Relaxed structures: Mo3Nb3Al2C4

A uniaxial stress strained Mo3Nb3Al2C4 along [11-20]. Positive strain is tensile. The atoms and the rest of the lattice relaxed, so that the only stress is the imposed one.

Mo3Nb3Al2C4 (P-3m1), relaxed in PBE (Quantum ESPRESSO):
{"group": "P-3m1", "cell": {"a": 3.081, "c": 18.914}, "sites": [["Al", "2c", 0, 0, 0.246], ["C", "2d", "1/3", "2/3", 0.568], ["C", "2d", "1/3", "2/3", 0.9292], ["Mo", "1b", 0, 0, 0.5], ["Mo", "2d", "1/3", "2/3", 0.1316], ["Nb", "1a", 0, 0, 0], ["Nb", "2d", "1/3", "2/3", 0.3671]]}

Mo3Nb3Al2C4 (P-3m1), relaxed in LAK (VASP):
{"group": "P-3m1", "cell": {"a": 3.109, "c": 19.061}, "sites": [["Al", "2c", 0, 0, 0.2457], ["C", "2d", "1/3", "2/3", 0.5677], ["C", "2d", "1/3", "2/3", 0.9286], ["Mo", "1b", 0, 0, 0.5], ["Mo", "2d", "1/3", "2/3", 0.1321], ["Nb", "1a", 0, 0, 0], ["Nb", "2d", "1/3", "2/3", 0.3663]]}

Mo3Nb3Al2C4 (P-3m1), -0.5% uniaxial strain along [11-20], relaxed in PBE (Quantum ESPRESSO):
{"group": "C2/m", "cell": {"a": 5.343, "b": 3.066, "c": 18.943, "beta": 90.0}, "sites": [["Al", "4i", 0.0014, 0, 0.246], ["C", "4i", 0.1669, 0.5, 0.432], ["C", "4i", 0.167, 0.5, 0.0708], ["Mo", "2c", 0, 0, 0.5], ["Mo", "4i", 0.1661, 0.5, 0.8684], ["Nb", "2a", 0, 0, 0], ["Nb", "4i", 0.1663, 0.5, 0.633]]}

Mo3Nb3Al2C4 (P-3m1), -0.5% uniaxial strain along [11-20], relaxed in LAK (VASP):
{"group": "C2/m", "cell": {"a": 5.391, "b": 3.093, "c": 19.089, "beta": 90.01}, "sites": [["Al", "4i", 0.0014, 0, 0.2457], ["C", "4i", 0.1668, 0.5, 0.4324], ["C", "4i", 0.1671, 0.5, 0.0714], ["Mo", "2c", 0, 0, 0.5], ["Mo", "4i", 0.1659, 0.5, 0.8679], ["Nb", "2a", 0, 0, 0], ["Nb", "4i", 0.1665, 0.5, 0.6337]]}

Mo3Nb3Al2C4 (P-3m1), -1% uniaxial strain along [11-20], relaxed in PBE (Quantum ESPRESSO):
{"group": "C2/m", "cell": {"a": 5.349, "b": 3.05, "c": 18.971, "beta": 90.01}, "sites": [["Al", "4i", 0.0028, 0, 0.246], ["C", "4i", 0.1671, 0.5, 0.432], ["C", "4i", 0.1673, 0.5, 0.0707], ["Mo", "2c", 0, 0, 0.5], ["Mo", "4i", 0.1654, 0.5, 0.8684], ["Nb", "2a", 0, 0, 0], ["Nb", "4i", 0.1658, 0.5, 0.633]]}

Mo3Nb3Al2C4 (P-3m1), -1% uniaxial strain along [11-20], relaxed in LAK (VASP):
{"group": "C2/m", "cell": {"a": 5.397, "b": 3.078, "c": 19.115, "beta": 90.02}, "sites": [["Al", "4i", 0.003, 0, 0.2457], ["C", "4i", 0.167, 0.5, 0.4324], ["C", "4i", 0.1675, 0.5, 0.0714], ["Mo", "2c", 0, 0, 0.5], ["Mo", "4i", 0.1651, 0.5, 0.8679], ["Nb", "2a", 0, 0, 0], ["Nb", "4i", 0.1662, 0.5, 0.6338]]}

Mo3Nb3Al2C4 (P-3m1), -1.5% uniaxial strain along [11-20], relaxed in PBE (Quantum ESPRESSO):
{"group": "C2/m", "cell": {"a": 5.355, "b": 3.035, "c": 18.999, "beta": 90.01}, "sites": [["Al", "4i", 0.0042, 0, 0.2461], ["C", "4i", 0.1674, 0.5, 0.4321], ["C", "4i", 0.1677, 0.5, 0.0707], ["Mo", "2c", 0, 0, 0.5], ["Mo", "4i", 0.1648, 0.5, 0.8683], ["Nb", "2a", 0, 0, 0], ["Nb", "4i", 0.1653, 0.5, 0.633]]}

Mo3Nb3Al2C4 (P-3m1), -1.5% uniaxial strain along [11-20], relaxed in LAK (VASP):
{"group": "C2/m", "cell": {"a": 5.403, "b": 3.062, "c": 19.143, "beta": 90.02}, "sites": [["Al", "4i", 0.0045, 0, 0.2458], ["C", "4i", 0.1672, 0.5, 0.4325], ["C", "4i", 0.1679, 0.5, 0.0713], ["Mo", "2c", 0, 0, 0.5], ["Mo", "4i", 0.1644, 0.5, 0.8679], ["Nb", "2a", 0, 0, 0], ["Nb", "4i", 0.1659, 0.5, 0.6338]]}

Mo3Nb3Al2C4 (P-3m1), -1.5% uniaxial strain along [11-20], other dimensions held, relaxed in PBE (Quantum ESPRESSO):
{"group": "C2/m", "cell": {"a": 5.336, "b": 3.035, "c": 18.914, "beta": 90.0}, "sites": [["Al", "4i", 0.0035, 0, 0.2461], ["C", "4i", 0.1673, 0.5, 0.4319], ["C", "4i", 0.1675, 0.5, 0.0709], ["Mo", "2c", 0, 0, 0.5], ["Mo", "4i", 0.1652, 0.5, 0.868], ["Nb", "2a", 0, 0, 0], ["Nb", "4i", 0.1656, 0.5, 0.6334]]}

Mo3Nb3Al2C4 (P-3m1), -1.5% uniaxial strain along [11-20], other dimensions held, relaxed in LAK (VASP):
{"group": "C2/m", "cell": {"a": 5.384, "b": 3.062, "c": 19.059, "beta": 90.0}, "sites": [["Al", "4i", 0.0038, 0, 0.2458], ["C", "4i", 0.1672, 0.5, 0.4324], ["C", "4i", 0.1677, 0.5, 0.0715], ["Mo", "2c", 0, 0, 0.5], ["Mo", "4i", 0.1648, 0.5, 0.8675], ["Nb", "2a", 0, 0, 0], ["Nb", "4i", 0.1658, 0.5, 0.6341]]}
